Relaxed structures from a DFT study of P on O's site in Nb2O5 (C2/c)

They can include metastable forms and reference structures, such as a clean host or a free molecule. Learned potentials proposed many of the starting structures, and made any amorphous part.

A periodic cell (Nb20O49P, charge +3), relaxed in r2SCAN:
70
Lattice="6.3972 -7.3394 0.0298 -7.8231 -2.4465 5.3619 -4.9713 -7.3394 -5.4214" pbc="T T T"
Nb -3.62 -11.091 -4.159
Nb -0.694 -13.487 -4.069
O -5.32 -6.922 -4.126
Nb -3.574 -6.161 -4.06
O -1.715 -10.144 -3.457
O -1.721 -15.036 -3.38
O -4.244 -9.55 -3.004
O 2.083 -12.025 -2.768
O -0.679 -12.552 -2.5
O -7.101 -10.085 -2.535
O -0.71 -7.592 -2.548
O -3.217 -11.874 -2.081
O -3.206 -7.033 -2.071
O 3.159 -9.384 -2.031
Nb -1.439 -10.871 -1.623
Nb -4.246 -8.57 -1.462
Nb -4.227 -13.389 -1.371
O -6.015 -12.658 -1.369
Nb 2.178 -10.876 -1.351
O 0.314 -10.22 -1.432
Nb -7.779 -8.486 -1.405
O -5.993 -7.774 -1.404
Nb 2.082 -6.191 -1.251
Nb -1.456 -6.099 -1.329
O 0.329 -5.378 -1.315
O -8.831 -11.857 -0.767
O -2.401 -14.273 -0.706
O -2.43 -9.494 -0.706
O 3.951 -7.008 -0.66
O -2.646 -4.639 -0.644
O -4.977 -10.081 -0.287
O 1.443 -2.765 -0.285
O 1.395 -7.704 -0.22
O -4.942 -14.879 -0.148
O -7.793 -9.469 0.149
O -1.439 -2.262 0.141
O -7.793 -14.391 0.174
O -0.931 -11.949 0.209
O -1.405 -7.121 0.171
O -3.793 -12.491 0.621
O -10.349 -10.138 0.565
O -3.895 -7.796 0.551
P -5.801 -4.602 0.605
O 2.444 -5.294 0.718
O -3.906 -2.759 0.719
O -6.701 -11.725 1.336
Nb -8.473 -10.983 1.261
Nb -4.922 -10.972 1.291
Nb -2.052 -8.663 1.335
O -6.773 -6.97 1.343
Nb -8.598 -6.21 1.326
O -0.405 -4.489 1.283
O -0.287 -9.38 1.362
Nb 1.47 -8.561 1.425
Nb -2.207 -3.765 1.38
Nb -4.924 -6.66 1.625
O -3.122 -10.158 1.984
O -9.583 -7.686 2.008
O -3.281 -5.319 1.993
O -5.772 -4.389 2.217
O -5.589 -9.358 2.416
O 0.692 -7.059 2.524
O -2.215 -7.606 2.833
O -8.528 -5.167 2.816
O -4.633 -2.076 3.39
O -4.746 -6.939 3.566
O -1.03 -10.253 4.047
Nb -2.821 -10.985 4.064
Nb -2.8 -6.067 4.062
Nb -5.653 -3.606 4.053

A periodic cell (Nb20O49P, atomic moments summing to 0.9 μB), relaxed in r2SCAN:
70
Lattice="6.3972 -7.3394 0.0298 -7.8231 -2.4465 5.3619 -4.9713 -7.3394 -5.4214" pbc="T T T"
Nb -0.715 -13.512 -4.069
Nb -3.61 -11.093 -4.071
O -5.317 -6.918 -4.1
Nb -3.562 -6.169 -4.07
O -1.734 -10.139 -3.464
O -1.744 -15.052 -3.396
O 2.141 -11.92 -2.963
O -4.234 -9.543 -2.886
O -0.687 -12.498 -2.566
O -7.126 -10.091 -2.562
O -0.716 -7.577 -2.512
O -3.209 -11.877 -2.033
O 3.199 -9.318 -2.033
O -3.248 -6.971 -2.039
Nb -1.452 -10.812 -1.565
Nb 2.14 -10.887 -1.451
O 0.336 -10.138 -1.46
O -6.067 -7.817 -1.456
Nb -4.236 -13.416 -1.374
Nb -7.849 -8.538 -1.417
Nb -4.28 -8.507 -1.376
O -6.006 -12.671 -1.335
Nb -1.441 -6.065 -1.347
Nb 2.104 -6.125 -1.282
O 0.331 -5.334 -1.288
O -2.406 -14.288 -0.705
O -8.814 -11.845 -0.697
O -2.448 -9.449 -0.676
O 3.949 -6.985 -0.662
O -2.604 -4.591 -0.706
O -4.914 -14.944 -0.209
O -4.99 -10.024 -0.227
O 1.41 -7.649 -0.179
P -5.689 -5.145 -0.21
O 1.403 -2.728 -0.15
O -0.87 -12.054 0.01
O -1.432 -2.229 0.141
O -7.772 -14.393 0.192
O -7.802 -9.49 0.152
O -1.4 -7.072 0.181
O -3.825 -12.491 0.619
O -3.883 -7.728 0.612
O -10.321 -10.142 0.674
O 2.439 -5.279 0.743
O -3.961 -2.808 0.652
O -6.705 -11.749 1.326
Nb -8.488 -11.004 1.303
Nb -4.927 -11.001 1.318
Nb -8.547 -6.199 1.306
O -0.41 -4.468 1.323
Nb -2.214 -3.748 1.333
O -0.339 -9.381 1.357
Nb -2.093 -8.584 1.361
Nb 1.428 -8.63 1.381
O -6.819 -6.98 1.473
Nb -4.959 -6.414 1.579
O -3.136 -10.101 1.978
O -9.559 -7.681 1.994
O -3.188 -5.285 2.018
O -5.65 -9.443 2.466
O 0.707 -7.063 2.509
O -5.69 -4.71 2.616
O -8.508 -5.092 2.77
O -2.146 -7.587 2.891
O -4.655 -2.085 3.361
O -4.664 -6.987 3.596
Nb -2.829 -10.968 4.04
O -1.056 -10.203 4.064
Nb -2.824 -6.051 4.096
Nb -5.691 -3.642 4.058

A periodic cell (Nb20O49P, charge +2, atomic moments summing to 0.7 μB), relaxed in r2SCAN:
70
Lattice="6.3972 -7.3394 0.0298 -7.8231 -2.4465 5.3619 -4.9713 -7.3394 -5.4214" pbc="T T T"
Nb -0.718 -13.5 -4.053
Nb -3.647 -11.103 -4.083
O -5.325 -6.922 -4.109
Nb -3.57 -6.193 -4.094
O -1.748 -15.057 -3.404
O -1.708 -10.131 -3.433
O 2.124 -11.927 -2.957
O -4.246 -9.541 -2.915
O -7.137 -10.096 -2.574
O -0.684 -12.514 -2.527
O -0.721 -7.565 -2.522
O -3.244 -6.967 -2.062
O -3.203 -11.864 -2.041
O 3.197 -9.304 -2.045
Nb -1.463 -10.813 -1.592
Nb 2.158 -10.847 -1.501
O 0.314 -10.149 -1.46
Nb -4.229 -13.425 -1.387
Nb -7.83 -8.523 -1.427
Nb -4.278 -8.499 -1.417
O -6.051 -7.772 -1.443
O -5.998 -12.656 -1.329
Nb -1.452 -6.058 -1.342
O 0.332 -5.347 -1.292
Nb 2.083 -6.189 -1.219
O -2.406 -14.284 -0.719
O -8.808 -11.845 -0.698
O -2.444 -9.446 -0.681
O -2.661 -4.6 -0.718
O 3.949 -6.985 -0.646
O -4.992 -10.018 -0.256
O -4.918 -14.924 -0.204
O 1.39 -7.703 -0.194
O 1.413 -2.737 -0.154
P -5.685 -5.077 -0.123
O -0.841 -12.033 0.056
O -7.79 -9.474 0.144
O -1.466 -2.248 0.135
O -7.776 -14.39 0.202
O -1.425 -7.066 0.176
O -3.784 -12.459 0.608
O -3.929 -7.719 0.604
O -4 -2.843 0.648
O -10.316 -10.141 0.652
O 2.43 -5.29 0.755
Nb -8.477 -10.971 1.284
Nb -4.91 -10.948 1.299
Nb -8.591 -6.179 1.31
O -0.438 -4.481 1.3
Nb -2.256 -3.778 1.339
O -6.685 -11.705 1.364
O -0.341 -9.381 1.385
Nb 1.435 -8.652 1.41
Nb -2.081 -8.588 1.357
O -6.802 -7.001 1.376
Nb -4.994 -6.571 1.701
O -3.129 -10.1 1.985
O -9.566 -7.657 1.988
O -3.248 -5.318 2.016
O -5.609 -9.342 2.443
O 0.694 -7.055 2.495
O -5.716 -4.74 2.581
O -8.515 -5.118 2.783
O -2.185 -7.581 2.878
O -4.651 -2.095 3.358
O -4.707 -6.965 3.633
Nb -5.674 -3.674 4.033
Nb -2.814 -10.956 4.067
O -1.039 -10.226 4.075
Nb -2.798 -6.045 4.11

A periodic cell (Nb20O49P, charge +5), relaxed in r2SCAN:
70
Lattice="6.3972 -7.3394 0.0298 -7.8231 -2.4465 5.3619 -4.9713 -7.3394 -5.4214" pbc="T T T"
Nb -3.557 -11.087 -4.182
Nb -3.385 -6.238 -4.163
Nb -0.636 -13.495 -4.022
O -5.236 -6.751 -3.945
O -1.799 -10.191 -3.521
O -1.709 -15.039 -3.377
O -4.252 -9.444 -3.044
O -0.938 -7.586 -2.656
O -0.731 -12.479 -2.494
O -7.119 -10.043 -2.54
O -3.316 -11.828 -2.051
O 3.239 -9.332 -2.116
O 1.769 -11.792 -1.768
O -3.505 -6.696 -1.824
O -0.049 -9.816 -1.492
Nb -1.537 -11.032 -1.414
Nb -4.317 -8.703 -1.402
Nb -1.183 -6.167 -1.416
Nb -4.256 -13.347 -1.292
O -6.024 -12.63 -1.297
Nb -7.767 -8.515 -1.337
O -6.031 -7.756 -1.34
Nb 2.277 -6.222 -1.25
O 0.493 -5.386 -1.275
Nb 1.775 -9.882 -1.088
P -3.992 -5.49 -0.846
O -2.496 -14.334 -0.703
O -8.832 -11.895 -0.745
O -2.579 -9.428 -0.717
O 4.042 -6.99 -0.65
O -2.543 -4.843 -0.572
O -5.125 -10.126 -0.344
O 1.558 -7.946 -0.275
O 1.41 -2.817 -0.334
O -5.02 -14.922 -0.19
O -1.321 -7.193 0.09
O -1.532 -2.251 0.106
O -7.834 -14.397 0.164
O -1.4 -11.922 0.175
O -7.827 -9.567 0.159
O -10.362 -10.192 0.531
O -3.919 -12.547 0.641
O -3.969 -7.773 0.689
O 2.436 -5.338 0.712
O -4.106 -2.927 0.659
Nb -8.492 -11.184 1.226
O -6.745 -6.871 1.201
Nb -4.932 -10.973 1.281
Nb -2.077 -8.636 1.289
Nb -8.54 -6.123 1.278
O -0.393 -4.432 1.34
O -0.299 -9.346 1.388
Nb -2.154 -3.725 1.383
O -6.692 -11.796 1.469
Nb -4.95 -6.374 1.531
Nb 1.386 -8.443 1.661
O -3.132 -10.165 1.956
O -9.681 -7.619 2.035
O -3.19 -5.272 2.037
O -5.685 -4.612 2.309
O -5.664 -9.475 2.47
O 0.621 -6.93 2.464
O -2.13 -7.615 2.833
O -8.475 -5.192 2.839
O -4.659 -2.092 3.329
O -4.666 -7.019 3.378
Nb -5.647 -3.761 3.921
Nb -2.726 -10.992 4.013
Nb -2.76 -6.129 4.016
O -0.99 -10.244 4.068

A periodic cell (Nb20O49P, charge +4, atomic moments summing to 0.7 μB), relaxed in r2SCAN:
70
Lattice="6.3972 -7.3394 0.0298 -7.8231 -2.4465 5.3619 -4.9713 -7.3394 -5.4214" pbc="T T T"
Nb -3.463 -11.04 -4.108
O -5.352 -6.975 -4.124
Nb -3.602 -6.214 -4.12
Nb -0.712 -13.51 -4.002
O -1.741 -15.09 -3.376
O -1.707 -10.152 -3.437
O 2.037 -12.09 -2.967
O -4.23 -9.486 -2.986
O -0.676 -12.475 -2.495
O -0.727 -7.634 -2.518
Nb 1.621 -10.413 -2.406
O -7.025 -10.049 -2.418
O -3.238 -6.945 -2.076
O -3.249 -11.891 -2.028
O 3.144 -9.405 -2.036
Nb -4.264 -8.473 -1.47
Nb -4.267 -13.438 -1.352
O -6.04 -7.709 -1.405
Nb -1.395 -6.124 -1.443
O -6.026 -12.661 -1.317
Nb -1.576 -11.011 -1.305
O 0.16 -10.12 -1.274
Nb -7.788 -8.478 -1.339
O 0.353 -5.381 -1.323
Nb 2.099 -6.262 -1.218
O -2.474 -14.302 -0.692
O -8.843 -11.894 -0.726
O -2.538 -9.42 -0.673
O 3.951 -7.029 -0.664
O -2.64 -4.686 -0.467
O -5.061 -10.016 -0.36
O -4.973 -14.982 -0.25
O 1.44 -2.799 -0.263
O 1.446 -7.792 -0.183
P -4.165 -4.38 -0.132
O -1.391 -7.083 0.136
O -7.805 -14.43 0.202
O -1.426 -11.929 0.245
O -7.779 -9.498 0.194
O -1.496 -2.285 0.235
O -10.333 -10.188 0.624
O -3.975 -7.635 0.618
O -3.975 -12.54 0.665
O 2.467 -5.318 0.708
O -4.009 -3.082 0.775
Nb -8.615 -11 1.237
Nb -4.787 -10.804 1.218
O -6.757 -6.844 1.239
Nb -2.062 -8.534 1.301
Nb -8.599 -6.144 1.328
O -6.683 -11.777 1.383
O -0.345 -9.372 1.427
O -0.253 -4.528 1.424
Nb 1.412 -8.608 1.504
Nb -4.985 -6.381 1.645
Nb -1.959 -3.764 1.55
O -3.135 -10.112 1.979
O -9.594 -7.687 1.986
O -3.132 -5.269 2.101
O -5.703 -4.613 2.393
O -5.695 -9.469 2.466
O 0.684 -7.082 2.485
O -2.159 -7.605 2.867
O -8.575 -5.191 2.88
O -4.693 -7.027 3.433
O -4.624 -2.124 3.379
Nb -5.678 -3.69 3.967
Nb -2.834 -11.034 4.12
O -1.067 -10.307 4.101
Nb -2.794 -6.094 4.095

A periodic cell (Nb20O49P, charge +7), relaxed in r2SCAN:
70
Lattice="6.3972 -7.3394 0.0298 -7.8231 -2.4465 5.3619 -4.9713 -7.3394 -5.4214" pbc="T T T"
Nb -3.654 -11.084 -4.31
Nb -0.655 -13.376 -4.146
O -5.332 -6.945 -4.105
Nb -3.667 -6.083 -3.87
O -1.653 -10.174 -3.464
O -1.688 -15.03 -3.407
O -4.175 -9.563 -3.064
O 2.042 -11.928 -2.789
O -0.675 -12.565 -2.483
O -7.052 -10.05 -2.523
O -0.655 -7.672 -2.476
O -3.295 -11.934 -2.084
O 3.218 -9.351 -2.052
O -3.202 -7.007 -2.056
Nb -1.713 -11.03 -1.753
Nb -4.199 -8.619 -1.499
Nb -7.683 -8.479 -1.365
O -5.943 -7.774 -1.391
Nb -1.335 -6.166 -1.366
Nb -4.286 -13.615 -1.296
O -5.983 -12.657 -1.341
Nb 2.421 -10.846 -1.309
Nb 2.107 -6.314 -1.294
O 0.39 -5.379 -1.345
O -2.398 -9.461 -0.77
O -2.394 -14.288 -0.734
O -8.811 -11.841 -0.724
O 0.437 -10.837 -0.729
O 3.973 -6.987 -0.682
O -2.585 -4.641 -0.674
O 1.44 -2.778 -0.432
O -4.939 -10.101 -0.333
O -4.959 -15.01 -0.158
O 1.385 -7.796 -0.246
O -1.439 -2.211 0.134
O -7.767 -14.352 0.158
O -7.764 -9.479 0.188
O -1.342 -7.127 0.201
O -1.414 -11.732 0.335
O -3.872 -12.61 0.636
O -3.93 -7.7 0.612
P -0.125 -11.038 0.728
O -10.36 -10.124 0.663
O 2.441 -5.293 0.686
O -3.924 -2.821 0.666
Nb -4.865 -10.999 1.239
O -6.718 -6.817 1.196
O -0.411 -4.493 1.22
Nb -8.345 -11.012 1.286
O -0.329 -9.594 1.292
Nb -2.172 -8.542 1.311
Nb -8.605 -6.236 1.346
O -6.655 -11.805 1.428
Nb -2.163 -3.703 1.386
Nb 1.641 -8.479 1.471
Nb -4.93 -6.451 1.659
O -5.702 -4.468 1.713
O -3.125 -10.139 1.949
O -9.559 -7.727 2.032
O -3.255 -5.258 2.036
O -5.633 -9.453 2.389
O 0.583 -7.182 2.502
O -8.524 -5.187 2.832
O -2.202 -7.596 2.856
O -4.6 -2.12 3.333
O -4.749 -6.979 3.429
O -0.963 -10.241 3.937
Nb -2.746 -10.96 4.037
Nb -2.759 -5.99 4.027
Nb -5.596 -3.429 4.339

A periodic cell (Nb20O49P, charge +6, atomic moments summing to 0.6 μB), relaxed in r2SCAN:
70
Lattice="6.3972 -7.3394 0.0298 -7.8231 -2.4465 5.3619 -4.9713 -7.3394 -5.4214" pbc="T T T"
Nb -0.731 -13.689 -4.362
Nb -3.577 -11.16 -4.051
Nb -3.566 -6.148 -4.059
O -5.349 -6.928 -4.05
O -1.75 -15.046 -3.426
O -1.654 -10.16 -3.386
O -4.19 -9.497 -2.884
O 2.102 -12.027 -2.728
O -6.951 -9.931 -2.569
O -0.556 -12.618 -2.526
O -0.734 -7.618 -2.46
O 3.203 -9.395 -2.14
O -3.115 -11.867 -2.05
O -3.244 -6.969 -2.011
Nb -1.481 -10.703 -1.56
Nb -8.007 -8.658 -1.472
Nb -4.184 -13.427 -1.372
Nb 2.268 -10.802 -1.366
Nb -4.252 -8.504 -1.385
O -5.924 -12.579 -1.259
O 0.355 -10.329 -1.281
O -6.156 -7.33 -1.29
Nb 1.969 -6.238 -1.301
Nb -1.48 -6.087 -1.297
O 0.296 -5.327 -1.349
P -6.366 -5.785 -1.237
O -2.445 -14.362 -0.709
O -8.822 -11.842 -0.682
O -2.488 -9.359 -0.672
O 3.95 -7.016 -0.734
O -2.638 -4.601 -0.609
O -0.936 -12.378 -0.212
O -5.067 -9.898 -0.247
O 1.375 -7.746 -0.237
O 1.411 -2.775 -0.163
O -4.957 -14.861 -0.142
O -1.499 -2.232 0.059
O -7.764 -9.425 0.177
O -1.399 -7.032 0.245
O -7.791 -14.387 0.257
O -3.713 -12.442 0.592
O -10.322 -10.108 0.65
O -3.954 -7.558 0.671
O 2.43 -5.315 0.705
O -4.032 -2.883 0.688
Nb -4.932 -10.994 1.232
O -6.712 -11.728 1.32
Nb -8.467 -10.916 1.292
Nb -8.534 -6.251 1.286
O -0.388 -4.446 1.344
O -0.434 -9.35 1.362
Nb 1.324 -8.662 1.379
Nb -2.173 -8.491 1.428
O -6.663 -6.853 1.373
Nb -2.169 -3.685 1.359
Nb -4.898 -6.326 1.835
O -3.184 -10.073 1.987
O -9.569 -7.66 2.005
O -3.162 -5.198 2.123
O -5.697 -9.49 2.445
O -5.671 -4.563 2.449
O 0.708 -7.083 2.517
O -8.424 -5.107 2.73
O -2.162 -7.529 2.973
O -4.677 -2.115 3.37
O -4.69 -7.021 3.543
Nb -2.724 -11.021 3.924
O -1.026 -10.192 4.104
Nb -5.715 -3.76 4.107
Nb -2.689 -5.993 4.197

A periodic cell (Nb20O49P, charge -1), relaxed in r2SCAN:
70
Lattice="6.3972 -7.3394 0.0298 -7.8231 -2.4465 5.3619 -4.9713 -7.3394 -5.4214" pbc="T T T"
O -5.382 -6.906 -4.169
Nb -3.623 -6.202 -4.175
Nb -3.559 -11.043 -4.1
Nb -0.764 -13.49 -4.041
O -1.766 -15.036 -3.409
O -1.774 -10.099 -3.394
O -4.395 -9.617 -3.018
O 2.148 -11.895 -2.924
O -0.688 -12.494 -2.525
O -7.125 -10.075 -2.528
O -0.673 -7.545 -2.465
O -3.214 -11.856 -2.046
O 3.184 -9.418 -1.942
P -3.311 -6.891 -1.878
O 0.539 -5.21 -1.474
Nb -4.267 -13.394 -1.412
O -6.037 -12.627 -1.432
Nb -4.441 -8.781 -1.368
Nb -7.911 -8.515 -1.379
O -6.147 -7.853 -1.389
Nb 2.219 -6.08 -1.367
Nb -1.435 -10.96 -1.334
Nb 2.134 -10.985 -1.346
O 0.366 -10.232 -1.329
Nb -1.246 -5.952 -1.157
O -2.453 -14.279 -0.721
O -8.835 -11.863 -0.744
O 3.987 -6.979 -0.681
O -2.386 -4.422 -0.688
O -2.497 -9.497 -0.647
O -4.952 -14.847 -0.259
O 1.407 -7.593 -0.213
O -4.89 -5.212 -0.247
O 1.447 -2.748 -0.231
O -5.012 -10.18 -0.098
O -7.805 -14.384 0.149
O -1.388 -11.966 0.17
O -7.861 -9.505 0.168
O -1.401 -2.128 0.23
O -1.358 -7.039 0.287
O -10.354 -10.153 0.603
O -3.919 -12.599 0.681
O -3.981 -7.775 0.743
O 2.475 -5.261 0.69
O -3.945 -2.797 0.681
O -0.364 -4.502 1.209
O -0.371 -9.342 1.326
Nb 1.391 -8.603 1.315
O -6.731 -6.888 1.256
Nb -8.542 -6.184 1.33
Nb -4.959 -6.199 1.317
O -6.803 -11.805 1.368
Nb -4.996 -11.175 1.441
Nb -8.563 -10.984 1.375
Nb -2.191 -8.637 1.357
Nb -2.142 -3.703 1.353
O -9.527 -7.677 1.916
O -3.149 -10.179 2.045
O -3.153 -5.249 1.977
O -5.667 -9.534 2.482
O 0.715 -7.048 2.475
O -5.686 -4.639 2.45
O -2.122 -7.629 2.883
O -8.513 -5.169 2.869
O -4.602 -6.964 3.342
O -4.687 -2.09 3.324
Nb -2.835 -6.063 4.039
Nb -5.647 -3.664 3.985
Nb -2.793 -10.973 4.063
O -1.019 -10.224 4.063

A periodic cell (Nb20O49P, charge +1), relaxed in r2SCAN:
70
Lattice="6.3972 -7.3394 0.0298 -7.8231 -2.4465 5.3619 -4.9713 -7.3394 -5.4214" pbc="T T T"
O -5.34 -6.843 -4.169
Nb -3.527 -11.046 -4.14
Nb -3.556 -6.127 -4.135
Nb -0.724 -13.502 -4.048
O -1.742 -15.047 -3.413
O -1.743 -10.144 -3.429
O -4.26 -9.5 -3.051
O 2.196 -11.769 -2.943
O -0.691 -12.506 -2.51
O -7.095 -10.074 -2.525
O -0.945 -7.592 -2.45
O -3.241 -11.836 -2.037
O 3.184 -9.345 -1.929
P -3.705 -6.591 -1.586
Nb -4.243 -13.402 -1.414
O -6.029 -12.628 -1.398
Nb -1.413 -10.989 -1.362
Nb -7.865 -8.517 -1.374
O -6.083 -7.894 -1.355
O 0.501 -5.224 -1.417
Nb 2.218 -10.908 -1.337
Nb -4.402 -8.908 -1.331
Nb 2.181 -6.121 -1.331
O 0.396 -10.316 -1.246
Nb -1.275 -6.015 -1.223
O -2.47 -14.296 -0.71
O -8.848 -11.853 -0.741
O -2.493 -9.434 -0.72
O 3.994 -6.945 -0.687
O -2.339 -4.422 -0.709
O -4.603 -5.626 -0.594
O 1.448 -2.761 -0.282
O -5.034 -14.837 -0.229
O 1.41 -7.63 -0.205
O -5.132 -10.193 -0.099
O -7.834 -14.363 0.146
O -1.432 -11.944 0.173
O -7.871 -9.498 0.183
O -1.414 -2.112 0.217
O -1.396 -7.036 0.275
O -10.389 -10.124 0.617
O -3.927 -12.593 0.696
O 2.472 -5.268 0.693
O -3.964 -2.864 0.679
O -4.006 -7.819 0.777
O -6.708 -6.813 1.219
Nb -8.608 -11.001 1.332
O -0.355 -9.338 1.337
Nb 1.415 -8.624 1.347
Nb -8.558 -6.157 1.335
O -0.335 -4.457 1.297
Nb -2.109 -3.693 1.349
O -6.84 -11.774 1.432
Nb -2.161 -8.636 1.365
Nb -4.923 -6.264 1.426
Nb -5.022 -11.187 1.456
O -9.522 -7.7 1.95
O -3.167 -10.171 2.016
O -3.147 -5.253 1.951
O -5.659 -4.563 2.333
O -5.709 -9.526 2.493
O 0.714 -7.062 2.486
O -2.132 -7.626 2.891
O -8.529 -5.157 2.864
O -4.64 -6.955 3.303
O -4.657 -2.095 3.338
Nb -5.634 -3.682 3.944
O -0.997 -10.214 4.035
Nb -2.802 -6.06 4.037
Nb -2.762 -10.926 4.065

A periodic cell (Nb20O49P, charge +3), relaxed in r2SCAN:
70
Lattice="6.3972 -7.3394 0.0298 -7.8231 -2.4465 5.3619 -4.9713 -7.3394 -5.4214" pbc="T T T"
Nb -3.554 -11.105 -4.144
Nb -3.472 -6.053 -4.147
Nb -0.656 -13.535 -4
O -5.24 -6.825 -3.984
O -1.763 -10.222 -3.47
O -1.735 -15.035 -3.356
O -4.266 -9.531 -2.941
O 2.337 -12.028 -2.708
O -0.66 -12.511 -2.474
O -1.046 -7.92 -2.484
O -7.082 -10.045 -2.378
O -3.245 -11.844 -2.05
O 3.137 -9.421 -1.954
P -2.297 -7.371 -1.69
Nb -1.277 -5.14 -1.626
Nb -1.425 -10.906 -1.529
Nb -4.292 -13.335 -1.406
O -6.08 -12.645 -1.4
O 0.324 -10.157 -1.373
Nb -7.889 -8.486 -1.363
O -6.1 -7.741 -1.367
Nb -4.484 -8.764 -1.315
Nb 2.246 -6.151 -1.314
O 0.549 -5.284 -1.266
Nb 2.044 -10.963 -1.219
O -2.462 -14.233 -0.699
O -8.876 -11.905 -0.725
O -2.479 -9.468 -0.685
O 4.011 -7.022 -0.638
O -2.504 -4.288 -0.516
O -5.03 -14.931 -0.295
O -1.66 -6.884 -0.347
O -5.013 -10.204 -0.178
O 1.443 -7.637 -0.203
O -4.966 -5.182 -0.19
O 1.404 -2.729 -0.219
O -7.797 -14.443 0.147
O -1.403 -11.798 0.176
O -7.843 -9.478 0.222
O -1.411 -2.105 0.331
O -10.386 -10.124 0.625
O -3.975 -7.761 0.638
O -3.976 -12.6 0.687
O 2.504 -5.284 0.715
O -3.993 -2.785 0.747
Nb -8.556 -11.111 1.085
Nb -8.426 -5.953 1.124
O -0.41 -9.224 1.256
Nb -2.247 -8.723 1.325
O -6.75 -6.873 1.271
O -0.406 -4.436 1.331
O -6.813 -11.846 1.367
Nb -5.029 -11.157 1.441
Nb 1.388 -8.555 1.373
Nb -4.951 -6.2 1.356
Nb -2.163 -3.676 1.496
O -9.436 -7.651 1.754
O -3.124 -10.246 2.029
O -3.198 -5.233 2.021
O -5.674 -9.531 2.469
O 0.697 -7.014 2.505
O -5.736 -4.636 2.456
O -2.126 -7.591 2.772
O -8.667 -5.537 2.996
O -4.624 -7.007 3.336
O -4.688 -2.069 3.397
O -1.123 -10.302 3.957
Nb -2.832 -6.174 4.007
Nb -5.741 -3.638 3.979
Nb -2.881 -11.072 4.114

A periodic cell (Nb20O49P, atomic moments summing to 0.9 μB), relaxed in r2SCAN:
70
Lattice="6.3972 -7.3394 0.0298 -7.8231 -2.4465 5.3619 -4.9713 -7.3394 -5.4214" pbc="T T T"
O -5.342 -6.842 -4.164
Nb -0.726 -13.503 -4.058
Nb -3.532 -11.041 -4.128
Nb -3.557 -6.119 -4.13
O -1.741 -15.042 -3.417
O -1.739 -10.147 -3.423
O -4.259 -9.499 -3.039
O 2.189 -11.765 -2.947
O -0.691 -12.51 -2.511
O -7.1 -10.074 -2.528
O -0.912 -7.591 -2.459
O -3.24 -11.84 -2.034
O 3.185 -9.357 -1.923
P -3.699 -6.599 -1.6
Nb -4.252 -13.402 -1.412
O -6.033 -12.628 -1.401
Nb -1.411 -10.993 -1.37
Nb -7.867 -8.517 -1.383
O -6.081 -7.898 -1.355
O 0.498 -5.21 -1.423
Nb 2.215 -10.921 -1.327
Nb -4.394 -8.903 -1.314
Nb 2.184 -6.094 -1.337
O 0.394 -10.322 -1.239
Nb -1.271 -6.024 -1.238
O -2.471 -14.294 -0.716
O -8.833 -11.841 -0.739
O -2.483 -9.438 -0.726
O 3.998 -6.941 -0.687
O -2.336 -4.425 -0.712
O -4.594 -5.618 -0.621
O 1.454 -2.755 -0.269
O -5.036 -14.843 -0.239
O 1.424 -7.626 -0.204
O -5.128 -10.197 -0.091
O -7.833 -14.355 0.152
O -1.443 -11.942 0.173
O -7.872 -9.499 0.177
O -1.422 -2.117 0.212
O -1.372 -7.034 0.267
O -10.388 -10.125 0.644
O -3.938 -12.6 0.695
O 2.471 -5.265 0.695
O -3.972 -2.869 0.682
O -3.979 -7.838 0.762
O -6.737 -6.836 1.212
Nb -8.606 -11.005 1.32
O -0.364 -9.331 1.328
Nb 1.401 -8.628 1.345
Nb -8.551 -6.157 1.332
O -0.336 -4.454 1.3
Nb -2.117 -3.703 1.347
O -6.837 -11.775 1.443
Nb -2.19 -8.618 1.36
Nb -4.951 -6.247 1.404
Nb -5.018 -11.188 1.467
O -9.533 -7.7 1.94
O -3.165 -10.185 2.024
O -3.135 -5.259 1.95
O -5.664 -4.59 2.376
O -5.7 -9.528 2.502
O 0.712 -7.056 2.483
O -2.123 -7.622 2.892
O -8.52 -5.16 2.866
O -4.627 -6.952 3.321
O -4.654 -2.078 3.332
O -1.006 -10.206 4.044
Nb -2.817 -6.061 4.031
Nb -5.643 -3.671 3.958
Nb -2.766 -10.925 4.058

A periodic cell (Nb20O49P, charge +2, atomic moments summing to 0.9 μB), relaxed in r2SCAN:
70
Lattice="6.3972 -7.3394 0.0298 -7.8231 -2.4465 5.3619 -4.9713 -7.3394 -5.4214" pbc="T T T"
Nb -3.559 -11.106 -4.143
Nb -3.475 -6.051 -4.144
Nb -0.659 -13.534 -4.007
O -5.245 -6.825 -3.997
O -1.781 -10.222 -3.482
O -1.733 -15.035 -3.355
O -4.266 -9.544 -2.933
O 2.347 -12.026 -2.719
O -0.651 -12.503 -2.487
O -1.058 -7.903 -2.481
O -7.089 -10.041 -2.386
O -3.248 -11.846 -2.049
O 3.153 -9.41 -1.936
P -2.306 -7.349 -1.693
Nb -1.271 -5.128 -1.634
Nb -1.421 -10.897 -1.539
Nb -4.293 -13.331 -1.403
O -6.079 -12.642 -1.41
O 0.327 -10.149 -1.358
Nb -7.885 -8.481 -1.355
O -6.094 -7.754 -1.353
Nb -4.48 -8.792 -1.293
Nb 2.252 -6.16 -1.32
O 0.554 -5.29 -1.259
Nb 2.039 -10.961 -1.218
O -2.46 -14.223 -0.715
O -8.885 -11.908 -0.739
O -2.488 -9.477 -0.673
O 4.012 -7.024 -0.639
O -2.497 -4.283 -0.52
O -5.029 -14.925 -0.293
O -1.668 -6.882 -0.344
O -5.025 -10.214 -0.168
O 1.442 -7.635 -0.2
O -4.963 -5.184 -0.191
O 1.397 -2.73 -0.221
O -7.798 -14.44 0.149
O -1.406 -11.811 0.165
O -7.849 -9.479 0.218
O -1.4 -2.099 0.333
O -10.397 -10.123 0.623
O -3.976 -7.766 0.648
O -3.979 -12.612 0.686
O 2.502 -5.284 0.717
O -3.988 -2.778 0.75
Nb -8.56 -11.122 1.093
Nb -8.414 -5.96 1.117
O -6.818 -11.86 1.34
O -0.407 -9.225 1.255
Nb -2.247 -8.72 1.327
O -6.742 -6.88 1.276
O -0.411 -4.437 1.327
Nb 1.388 -8.549 1.378
Nb -4.947 -6.198 1.358
Nb -5.032 -11.189 1.468
Nb -2.168 -3.673 1.489
O -9.43 -7.654 1.744
O -3.118 -10.24 2.03
O -3.19 -5.232 2.019
O -5.692 -9.536 2.466
O 0.696 -7.013 2.503
O -5.733 -4.632 2.456
O -2.122 -7.591 2.779
O -8.668 -5.523 2.999
O -4.622 -7.006 3.34
O -4.689 -2.067 3.396
O -1.114 -10.292 3.956
Nb -2.835 -6.165 4.012
Nb -5.735 -3.634 3.983
Nb -2.867 -11.078 4.109
